Computed properties of Cd2LaZn3 (P6/mmm)

Cd2LaZn3 was derived from Mg2LaZn3 (P6/mmm) by replacing Mg by Cd.

How was it computed?
We optimised the atoms and lattice with plane-wave r2SCAN in our DFT code, keeping the symmetry. For comparison we relaxed it with PBEsol (our DFT code).

Computing times, on virtual CPUs of a shared AMD EPYC server
Method | k-points | One run
r2SCAN (our DFT code) | 8×8×9 | 37 s on 1 CPU
PBEsol (our DFT code) | 8×8×9 | 26 s on 1 CPU
MS2 (GPAW) | 8×8×9 | not given
r2SCAN-L (VASP) | 8×8×9 | not given
HSE06 (our DFT code) | 7×7×7 | 45 s on 6 CPUs
M06-SX (VASP) | 6×6×8 | not given
One run is the wall time to compute the 6-atom cell from scratch, at fixed geometry with those k-points, plus any analysis of its bands, orbitals and charges, which differs between methods. M06-SX (VASP) takes its exact exchange from every second k-point along each axis.

A machine-learned potential finds that this structure, once disturbed, distorts and gains at least 7 meV per atom. The plasma energy is the unscreened one, from the bands' slopes on the Fermi surface, which was sampled on a fine grid of its own, and not on the k-mesh. It is not the plasmon's energy, which is shifted by transitions between bands. Among metals that have been measured, Drude fits to optical data mostly come within 10% of such values for simple and noble metals. They are up to about 40% lower for transition metals and their compounds, and lower still for strongly correlated ones. The mean over directions is a root mean square. The product ρλ of resistivity and mean free path follows from the Fermi surface alone, which was sampled on a fine grid of its own, and not on the k-mesh. It assumes one mean free path λ for all electrons, and gives neither ρ nor λ by itself. The smaller it is, the less resistivity a thin film's or wire's surfaces add. As a guide to real films it is rough: among metals that have been measured, fits to resistivity against thickness match it for some, and are larger for most, at times tenfold. The mean over directions is a harmonic one.

What does the calculation predict?
Formation energy (eV/atom): r2SCAN gives −0.243, PBEsol gives −0.215
Volume per atom (Å³): r2SCAN gives 20.49, PBEsol gives 19.90
Drude plasma energy (mean over directions), in eV: r2SCAN gives 4.17, PBEsol gives 4.02
Resistivity times mean free path, ρλ (mean over directions), in 10⁻¹⁶ Ω m²: r2SCAN gives 18.7, PBEsol gives 17.7

It has no band gap in r2SCAN. It has none in HSE06 or M06-SX either.

What is known of its stability?
At 0 K, PBEsol finds no imaginary vibration at the zone centre, though the machine-learned potential PET-OMat-S finds a vibration that is very soft or unstable.

Where are the atoms?
The crystal is hexagonal (P6/mmm). Its primitive cell in JSON:
{"lattice_angstrom": [[5.6359, 0.0, 0.0], [-2.818, 4.8808, 0.0], [0.0, 0.0, 4.4697]], "species": ["Cd", "Cd", "Zn", "Zn", "Zn", "La"], "fractional": [[0.3333, 0.6667, 0.0], [0.6667, 0.3333, 0.0], [0.5, 0.0, 0.5], [0.5, 0.5, 0.5], [0.0, 0.5, 0.5], [0.0, 0.0, 0.0]]}